Crystal record: Be4CdZn3S8 (P3m1)

Be4CdZn3S8 was built from Be4CdZn3Te8 (P3m1; itself made from ZnTe by substitution) by replacing Te by S.

How was it computed?
r2SCAN: meta-GGA DFT (our DFT code), gave the structure
HSE06: hybrid DFT (VASP), at the r2SCAN geometry

Computing times, on virtual CPUs of a shared AMD EPYC server
Method | k-points | One run
r2SCAN (our DFT code) | 8×8×1 | 58 s on 1 CPU
PBEsol0 (our DFT code) | 4×4×1 | 98 s on 1 CPU
HSE06 (VASP) | 4×4×1 | not given
One run is the wall time to compute the 16-atom cell from scratch, at fixed geometry with those k-points, plus any analysis of its bands, orbitals and charges, which differs between methods.

The formation energy's elemental references include the S8 molecule. For the thermal conductivity, force constants were fitted to randomly displaced supercells, with k-meshes of their own, for the phonons' Boltzmann equation with three-phonon, four-phonon and isotope scattering. The crystal is perfect, ordered and at its 0 K volume, and conduction and scattering by electrons are left out. With r2SCAN or PBEsol, half of about 90 measured crystals came within a fifth and nine in ten within a factor of 2, not counting the softest and most anharmonic, for which no value is given. A random alloy can conduct several times less than an ordered one, and tens of times less if its masses differ widely. A learned potential lacks long-range dipole forces, and is typically 10 to 25% from DFT.

What does the calculation predict?
Method | Band gap (eV) | Formation energy (eV/atom) | Volume per atom (Å³) | Mean lattice thermal conductivity at 300 K (W/(m K))
r2SCAN | 2.69 | −1.013 | 17.59 | 12.9
HSE06 | 3.29 | n/a | n/a | n/a

In r2SCAN the gap is direct; the valence edge is mainly S p.

What is known of its stability?
At 0 K, r2SCAN finds no imaginary vibration at the zone centre.

Where are the atoms?
Trigonal, P3m1 (No. 156), with a = 3.648 Å, c = 24.425 Å
Be 1b (1/3, 2/3, 0.9996), 1c (2/3, 1/3, 0.3752), 1c (2/3, 1/3, 0.6193), 1c (2/3, 1/3, 0.8862)
Zn 1c (2/3, 1/3, 0.1222), 1b (1/3, 2/3, 0.2535), 1b (1/3, 2/3, 0.4980)
Cd 1b (1/3, 2/3, 0.7565)
S 1b (1/3, 2/3, 0.0852), 1c (2/3, 1/3, 0.2164), 1b (1/3, 2/3, 0.3482), 1c (2/3, 1/3, 0.4609), 1b (1/3, 2/3, 0.5927), 1c (2/3, 1/3, 0.7046), 1b (1/3, 2/3, 0.8590), 1c (2/3, 1/3, 0.9723)